Hexagonal LaAgAs from first principles

This crystal was modelled from LaAuAs (P3m1) by replacing Au by Ag.

How was it computed?
Structure relaxed by PBEsol in our DFT code.

Computing times, on virtual CPUs of a shared Intel Xeon server
Method | k-points | One run
PBEsol (our DFT code) | 9×9×9 | 47 s on 1 CPU
r2SCAN (our DFT code) | 9×9×9 | 53 s on 1 CPU
HSE06 (our DFT code) | 7×7×7 | 89 s on 2 CPUs
HISS+SOC (our DFT code) | 7×7×7 | 3.1 min on 8 CPUs
RPA@r2SCAN (VASP) | n/a | not given
One run is the wall time to compute the 3-atom cell from scratch, at fixed geometry with those k-points, plus any analysis of its bands, orbitals and charges, which differs between methods. The RPA's time for a cell covers about twenty starts of its program, on the primitive cell and several k-meshes, which count as one run.

The plasma energy is the unscreened one, from the bands' slopes on the Fermi surface, which was sampled on a fine grid of its own, and not on the k-mesh. It is not the plasmon's energy, which is shifted by transitions between bands. Among metals that have been measured, Drude fits to optical data mostly come within 10% of such values for simple and noble metals. They are up to about 40% lower for transition metals and their compounds, and lower still for strongly correlated ones. The mean over directions is a root mean square. The product ρλ of resistivity and mean free path follows from the Fermi surface alone, which was sampled on a fine grid of its own, and not on the k-mesh. It assumes one mean free path λ for all electrons, and gives neither ρ nor λ by itself. The smaller it is, the less resistivity a thin film's or wire's surfaces add. As a guide to real films it is rough: among metals that have been measured, fits to resistivity against thickness match it for some, and are larger for most, at times tenfold. The mean over directions is a harmonic one.

What does the calculation predict?
Property | PBEsol
Formation energy (eV/atom) | −0.828
Volume per atom (Å³) | 23.10
Drude plasma energy (mean over directions), in eV | 3.38
Resistivity times mean free path, ρλ (mean over directions), in 10⁻¹⁶ Ω m² | 15.9

It has no band gap in PBEsol. It has none in HSE06 or HISS+SOC either.

What is known of its stability?
At 0 K, PBEsol finds an imaginary vibration in a supercell of 288 atoms, which may only come from too few k-points, though PBEsol in the program GPAW finds no imaginary vibration at the zone centre. The RPA's numerical error is about 5 meV per atom in a crystal with a clear gap and 15 in one without, or at times three times that, so it doesn't resolve smaller differences. In RPA@r2SCAN (VASP), at the PBEsol geometry and so with some strain energy, this crystal's formation energy from the elements is −0.846 eV/atom.

Where are the atoms?
The crystal is hexagonal (P-6m2). Its primitive cell in JSON:
{"lattice_angstrom": [[4.4005, 0.0, 0.0], [-2.2002, 3.8109, 0.0], [0.0, 0.0, 4.1327]], "species": ["As", "La", "Ag"], "fractional": [[0.6667, 0.3333, 0.4969], [0.0, 0.0, 0.997], [0.3333, 0.6667, 0.497]]}